Relaxed structures: Ni8CuSn2Sb

One point defect at a time was put into Ni8CuSn2Sb: Cu vacancy; Sb-on-Cu antisite. The perfect cell has 48 atoms. Its lattice was held, and the atoms relaxed.

Ni8CuSn2Sb (Cm), relaxed in r2SCAN:
{"group": "Cm", "cell": {"a": 22.187, "b": 3.726, "c": 3.742, "beta": 99.71}, "sites": [["Cu", "2a", 0.4171, 0, 0.9171], ["Ni", "2a", 0.0034, 0.5, 0.5035], ["Ni", "2a", 0.084, 0, 0.5839], ["Ni", "2a", 0.0847, 0.5, 0.0848], ["Ni", "2a", 0.1652, 0, 0.1652], ["Ni", "2a", 0.249, 0, 0.749], ["Ni", "2a", 0.2494, 0.5, 0.2494], ["Ni", "2a", 0.3319, 0.5, 0.8319], ["Ni", "2a", 0.4158, 0.5, 0.4158], ["Sb", "2a", 0.3306, 0, 0.3306], ["Sn", "2a", 0.0016, 0, 0.0015], ["Sn", "2a", 0.1671, 0.5, 0.6671]]}

Ni8CuSn2Sb (Cm), relaxed in PBEsol:
{"group": "Cm", "cell": {"a": 22.173, "b": 3.708, "c": 3.722, "beta": 99.66}, "sites": [["Cu", "2a", 0.4171, 0, 0.9171], ["Ni", "2a", 0.0035, 0.5, 0.5034], ["Ni", "2a", 0.084, 0, 0.584], ["Ni", "2a", 0.0847, 0.5, 0.0845], ["Ni", "2a", 0.1652, 0, 0.1652], ["Ni", "2a", 0.2491, 0, 0.7491], ["Ni", "2a", 0.2495, 0.5, 0.2495], ["Ni", "2a", 0.3319, 0.5, 0.8319], ["Ni", "2a", 0.4158, 0.5, 0.4158], ["Sb", "2a", 0.3308, 0, 0.3308], ["Sn", "2a", 0.0015, 0, 0.0015], ["Sn", "2a", 0.1671, 0.5, 0.6671]]}

A neutral Cu vacancy in Ni8CuSn2Sb (Cm), 48-atom cell, relaxed in r2SCAN:
47
Lattice="0 7.4842 0 7.4529 -3.7421 0 -1.8632 -1.8711 -10.9344" pbc="T T T"
Sn -1.761 -1.87 -10.843
Sn 1.762 -1.87 -10.844
Ni 5.548 -3.693 -9.094
Cu 3.698 -1.87 -9.117
Ni 1.904 0.049 -9.089
Ni 5.549 -0.049 -9.097
Cu 0 1.87 -9.146
Cu 3.754 1.87 -9.117
Ni 1.903 3.693 -9.096
Ni 1.877 -1.874 -7.258
Ni 5.595 -1.871 -7.259
Sb -0.003 -0.065 -7.341
Ni 1.858 1.875 -7.256
Ni 5.575 1.871 -7.26
Sb 0 3.807 -7.345
Sb 3.73 0 -7.207
Sb 3.725 3.742 -7.212
Ni 5.618 -3.742 -5.467
Ni 1.833 0 -5.48
Ni 5.621 0 -5.465
Ni -0.002 1.874 -5.514
Ni 1.833 3.743 -5.461
Ni -0.002 5.609 -5.475
Ni 3.737 -1.876 -5.431
Ni 3.722 1.875 -5.43
Sn 1.859 -1.864 -3.656
Sn 5.604 -1.871 -3.65
Sn 1.848 1.864 -3.662
Ni 0.004 0 -3.633
Ni 3.722 0 -3.623
Sn 5.595 1.871 -3.645
Ni -0.007 3.742 -3.608
Ni 3.736 3.742 -3.599
Ni 1.864 3.741 -1.875
Ni 3.73 -1.842 -1.823
Ni 1.864 0.001 -1.823
Ni 5.539 -0.001 -1.823
Ni 0 1.841 -1.817
Ni 3.723 1.842 -1.825
Ni 5.641 3.743 -1.823
Ni 0.001 5.644 -1.817
Ni 5.588 -1.871 -0.064
Sn 7.43 0 -0.06
Ni 1.865 1.913 -0.088
Ni 5.588 1.87 -0.068
Sn 3.749 3.741 -0.06
Ni 1.865 5.57 -0.091

A neutral Cu vacancy in Ni8CuSn2Sb (Cm), 48-atom cell, relaxed in PBEsol:
47
Lattice="0 7.445 0 7.4169 -3.7225 0 -1.8542 -1.8612 -10.929" pbc="T T T"
Sn -1.75 -1.861 -10.831
Sn 1.751 -1.86 -10.833
Ni 5.519 -3.672 -9.088
Cu 3.681 -1.86 -9.111
Ni 5.52 -0.05 -9.091
Ni 1.897 0.049 -9.084
Cu 0 1.86 -9.14
Cu 3.735 1.86 -9.111
Ni 1.896 3.673 -9.09
Ni 1.872 -1.864 -7.253
Ni 5.572 -1.861 -7.252
Sb -0.003 -0.07 -7.346
Ni 1.845 1.865 -7.25
Ni 5.544 1.861 -7.254
Sb 0 3.792 -7.349
Sb 3.712 0 -7.205
Sb 3.707 3.722 -7.209
Ni 5.592 -3.722 -5.467
Ni 1.822 0 -5.479
Ni 5.596 0 -5.465
Ni -0.002 1.864 -5.512
Ni 1.822 3.724 -5.461
Ni -0.002 5.58 -5.474
Ni 3.719 -1.866 -5.43
Ni 3.703 1.866 -5.429
Sn 1.85 -1.854 -3.655
Sn 1.839 1.855 -3.661
Sn 5.577 -1.861 -3.649
Ni 0.004 0 -3.63
Ni 3.704 0 -3.621
Sn 5.568 1.861 -3.644
Ni -0.008 3.723 -3.605
Ni 3.718 3.723 -3.597
Ni 1.855 3.721 -1.873
Ni 3.711 -1.832 -1.822
Ni 1.855 0.001 -1.821
Ni 5.512 -0.001 -1.822
Ni 0 1.831 -1.816
Ni 3.705 1.832 -1.824
Ni 5.613 3.723 -1.821
Ni 0 5.614 -1.816
Ni 5.561 -1.861 -0.067
Sn 7.394 0 -0.058
Ni 1.856 1.906 -0.089
Ni 5.56 1.86 -0.07
Sn 3.732 3.721 -0.058
Ni 1.856 5.538 -0.092

A neutral Sb-on-Cu antisite in Ni8CuSn2Sb (Cm), 48-atom cell, relaxed in r2SCAN:
48
Lattice="0 7.4842 0 7.4529 -3.7421 0 -1.8632 -1.8711 -10.9344" pbc="T T T"
Sn -1.831 1.864 -10.932
Sn 1.832 1.871 -10.926
Ni 5.594 -3.754 -9.101
Sb 0 -1.876 -9.14
Cu 3.687 -1.875 -9.148
Ni 1.861 -0.012 -9.106
Ni 5.586 0.006 -9.102
Cu -0.001 1.874 -9.057
Cu 3.768 1.872 -9.148
Ni 1.865 3.751 -9.098
Ni 1.799 -1.868 -7.25
Ni 5.556 -1.874 -7.273
Sb 3.721 0 -7.262
Ni 1.895 1.871 -7.271
Ni 5.653 1.868 -7.252
Sb 3.733 3.74 -7.256
Sb 0.007 0.133 -7.011
Sb -0.011 3.606 -6.997
Ni 3.708 -1.862 -5.472
Ni 3.742 1.863 -5.47
Ni 5.534 -3.736 -5.425
Ni 1.924 0.008 -5.405
Ni 5.521 -0.006 -5.42
Ni 1.924 3.738 -5.447
Ni 0.001 5.626 -5.415
Ni 0.001 1.856 -5.255
Sn 1.871 -1.872 -3.666
Sn 5.582 1.872 -3.67
Ni 3.699 3.744 -3.652
Sn 5.543 -1.871 -3.641
Ni -0.015 -0.016 -3.566
Ni 3.739 0.001 -3.573
Sn 1.907 1.874 -3.634
Ni 0.031 3.762 -3.644
Ni 3.696 -1.933 -1.853
Ni 1.861 -0.007 -1.885
Ni 5.707 0.008 -1.917
Ni 0.012 1.929 -1.891
Ni 3.728 1.932 -1.854
Ni 5.48 3.738 -1.915
Ni 0.017 5.558 -1.865
Ni 1.861 3.747 -1.834
Sn 7.32 -3.732 -0.258
Sn 3.863 0.001 -0.257
Ni 5.589 -1.869 -0.095
Ni 1.861 1.81 -0.086
Ni 5.599 1.872 -0.088
Ni 1.857 5.67 -0.075

A neutral Sb-on-Cu antisite in Ni8CuSn2Sb (Cm), 48-atom cell, relaxed in PBEsol:
48
Lattice="0 7.445 0 7.4169 -3.7225 0 -1.8542 -1.8612 -10.929" pbc="T T T"
Sn -1.825 1.854 -10.927
Sn 1.825 1.861 -10.921
Ni 5.564 -3.728 -9.096
Sb 0 -1.867 -9.132
Cu 3.665 -1.865 -9.142
Ni 1.855 -0.005 -9.1
Ni 5.556 -0.001 -9.097
Cu -0.001 1.865 -9.056
Cu 3.754 1.863 -9.142
Ni 1.859 3.725 -9.093
Ni 5.525 -1.864 -7.271
Sb 3.703 0 -7.258
Ni 1.891 1.862 -7.269
Sb 3.716 3.721 -7.252
Ni 1.796 -1.859 -7.244
Ni 5.621 1.858 -7.246
Sb 0.007 0.134 -7.017
Sb -0.011 3.586 -7.003
Ni 3.691 -1.853 -5.468
Ni 3.723 1.853 -5.466
Ni 5.509 -3.716 -5.424
Ni 1.914 0.009 -5.405
Ni 5.496 -0.007 -5.419
Ni 1.913 3.717 -5.445
Ni 0.001 5.597 -5.421
Ni 0.002 1.846 -5.259
Sn 1.861 -1.861 -3.665
Sn 5.557 1.862 -3.67
Sn 5.519 -1.861 -3.639
Ni -0.014 -0.016 -3.566
Ni 3.72 0.001 -3.57
Sn 1.895 1.864 -3.631
Ni 0.031 3.743 -3.643
Ni 3.682 3.724 -3.649
Ni 3.679 -1.921 -1.853
Ni 1.852 -0.008 -1.88
Ni 5.676 0.008 -1.914
Ni 0.012 1.917 -1.887
Ni 3.71 1.921 -1.853
Ni 5.458 3.718 -1.912
Ni 0.016 5.531 -1.862
Ni 1.851 3.727 -1.832
Sn 7.287 -3.713 -0.251
Sn 3.841 0.001 -0.25
Ni 5.562 -1.859 -0.093
Ni 1.852 1.802 -0.087
Ni 5.571 1.862 -0.086
Ni 1.849 5.639 -0.076
